MgVN2 (R-3m)

MgVN2 was derived from MgTiN2 (R-3m) by replacing Ti by V.

Structure relaxed by r2SCAN in the program VASP. Also run on that structure: RPA@r2SCAN (VASP). Relaxed separately: PBEsol (VASP) and the machine-learned potential MACE-MPA-0.

Computing times, on virtual CPUs of a shared Intel Xeon server
Method | k-points | One run
r2SCAN (VASP) | 14×14×14 | not given
r2SCAN (GPAW) | 14×14×14 | 6.4 min on 8 CPUs
PBEsol (VASP) | 14×14×14 | not given
rSCAN (GPAW) | 14×14×14 | 12 min on 4 CPUs
MS1 (VASP) | 14×14×14 | not given
RPA@r2SCAN (VASP) | n/a | not given
MACE-MPA-0 | n/a | under 1 s on 1 CPU
One run is the wall time to compute the 4-atom cell from scratch, at fixed geometry with those k-points, plus any analysis of its bands, orbitals and charges, which differs between methods. The RPA's time for a cell covers about twenty starts of its program, on the primitive cell and several k-meshes, which count as one run.

The RPA's numerical error is about 5 meV per atom in a crystal with a clear gap and 15 in one without, or at times three times that, so it doesn't resolve smaller differences. The Fermi velocity is from interpolated bands, which at times puts it 10 to 20% too low. The density of states is a broadened average over interpolated bands, and can be 20% or more from the value at the Fermi level itself.

Property | r2SCAN | PBEsol | RPA@r2SCAN | MACE-MPA-0
Formation energy (eV/atom) | −1.205 | −1.127 | −1.023 | −1.007
Volume per atom (Å³) | 9.10 | 9.01 | n/a | 9.33
Bulk modulus (GPa) | n/a | 237 | n/a | 171
Density of states at E_F (states/eV per atom) | 0.60 | 0.59 | n/a | n/a
Shear modulus (GPa) | n/a | 171 | n/a | 105
Debye temperature from elasticity (K) | n/a | 948 | n/a | 749
Highest phonon at Γ (cm⁻¹) | n/a | 714 | n/a | 545
Mean Fermi velocity (10⁵ m/s) | 2.9 | 2.9 | n/a | n/a

It has no band gap in r2SCAN, and the states at the Fermi level are mainly V d. The hybrid HSE06 in the program VASP has no result, as it failed a test of convergence.

At 0 K, PBEsol finds it unstable, with imaginary vibration in a supercell of 16 atoms (down to 53i cm⁻¹).

data_MgVN2
_symmetry_space_group_name_H-M 'R-3m'
_symmetry_Int_Tables_number 166
_cell_length_a 2.904
_cell_length_b 2.904
_cell_length_c 14.946
_cell_angle_alpha 90
_cell_angle_beta 90
_cell_angle_gamma 120
loop_
_atom_site_label
_atom_site_fract_x
_atom_site_fract_y
_atom_site_fract_z
N1 0 0 0.2438
Mg1 0 0 0
V1 0 0 0.5